Relaxed structures: Sr2FeCoO6

One point defect at a time was put into Sr2FeCoO6: Co-on-Fe antisite; Fe-on-Co antisite; Sr vacancy. The perfect cell has 40 atoms. Its lattice was held, and the atoms relaxed.

Sr2FeCoO6 (Fm-3m), spin-polarized, relaxed in LDA (Quantum ESPRESSO):
{"group": "Fm-3m", "cell": {"a": 7.459}, "sites": [["Co", "4b", 0, 0, 0.5], ["Fe", "4a", 0, 0, 0], ["O", "24e", 0, 0, 0.2491], ["Sr", "8c", 0.25, 0.25, 0.25]]}

A neutral Co-on-Fe antisite in Sr2FeCoO6 (Fm-3m), 40-atom cell, spin-polarized, relaxed in LDA (Quantum ESPRESSO):
{"group": "Pm-3m", "cell": {"a": 7.459}, "sites": [["Co", "1a", 0, 0, 0], ["Co", "1b", 0.5, 0.5, 0.5], ["Co", "3d", 0, 0, 0.5], ["Fe", "3c", 0, 0.5, 0.5], ["O", "6e", 0, 0, 0.251], ["O", "6f", 0.2493, 0.5, 0.5], ["O", "12h", 0, 0.2515, 0.5], ["Sr", "8g", 0.2499, 0.2499, 0.2499]]}

A neutral Fe-on-Co antisite in Sr2FeCoO6 (Fm-3m), 40-atom cell, spin-polarized, relaxed in LDA (Quantum ESPRESSO):
{"group": "Pm-3m", "cell": {"a": 7.459}, "sites": [["Co", "3d", 0, 0, 0.5], ["Fe", "1a", 0, 0, 0], ["Fe", "1b", 0.5, 0.5, 0.5], ["Fe", "3c", 0, 0.5, 0.5], ["O", "6e", 0, 0, 0.2494], ["O", "6f", 0.2513, 0.5, 0.5], ["O", "12h", 0, 0.2516, 0.5], ["Sr", "8g", 0.2498, 0.2498, 0.2498]]}

A neutral Sr vacancy in Sr2FeCoO6 (Fm-3m), 40-atom cell, spin-polarized, relaxed in LDA (Quantum ESPRESSO):
{"group": "P-43m", "cell": {"a": 7.459}, "sites": [["Co", "4e", 0.2441, 0.2441, 0.7559], ["Fe", "4e", 0.2462, 0.2462, 0.2462], ["O", "12i", 0.001, 0.2543, 0.2543], ["O", "12i", 0.2499, 0.2499, 0.4993], ["Sr", "1b", 0.5, 0.5, 0.5], ["Sr", "3c", 0, 0.5, 0.5], ["Sr", "3d", 0, 0, 0.5]]}
